Computed properties of Na6CSe (R-3m)

Na6CSe was derived from Na6CS (R-3m; itself made from Na3As by substitution) by replacing S by Se.

Method
PBEsol: plane-wave DFT (VASP), gave the structure
PET-OMat-S: machine-learned potential, relaxed for itself

Computing times, on virtual CPUs of a shared server
Method | k-points | One run
PBEsol (VASP) | 10×10×10 | 4 min on 2 CPUs
PET-OMat-S | n/a | under 1 s on 1 CPU
One run is the wall time to compute the 8-atom cell from scratch, at fixed geometry with those k-points, plus any analysis of its bands, orbitals and charges, which differs between methods.

An atom moved by 2.0 Å as the cell relaxed, so its bonds may not be those that it was built with. The cell's proportions changed by 49% as it relaxed. A machine-learned potential finds that this structure, once disturbed, distorts and gains at least 33 meV per atom. The density of states is a broadened average over interpolated bands, and can be 20% or more from the value at the Fermi level itself. The formation energy's elemental references include diamond-cubic C.

Properties
Property | Method and value
Formation energy (eV/atom) | PBEsol gives 0.186, PET-OMat-S gives 0.137
Volume per atom (Å³) | PBEsol gives 26.81, PET-OMat-S gives 27.64
Bulk modulus (GPa) | PET-OMat-S gives 10
Density of states at E_F (states/eV per atom) | PBEsol gives 0.48

It has no band gap in PBEsol, and the states at the Fermi level are mainly C p.

Stability
At 0 K, PET-OMat-S finds it unstable, with imaginary vibration at the zone centre (down to 40i cm⁻¹). In PBEsol it is unstable against its elements.

Structure
The crystal is trigonal (R-3m). Its primitive cell in POSCAR format:
Na6CSe
1.0
-4.6862 0 0
2.3431 -4.0583 0
2.3431 1.3528 11.279
C Na Se
1 6 1
Direct
0 0 0
0.1403 0.0702 0.2105
0.6087 0.8044 0.4131
0.683 0.3415 0.0244
0.317 0.6585 0.9756
0.3913 0.1956 0.5869
0.8597 0.9298 0.7895
0 0.5 0.5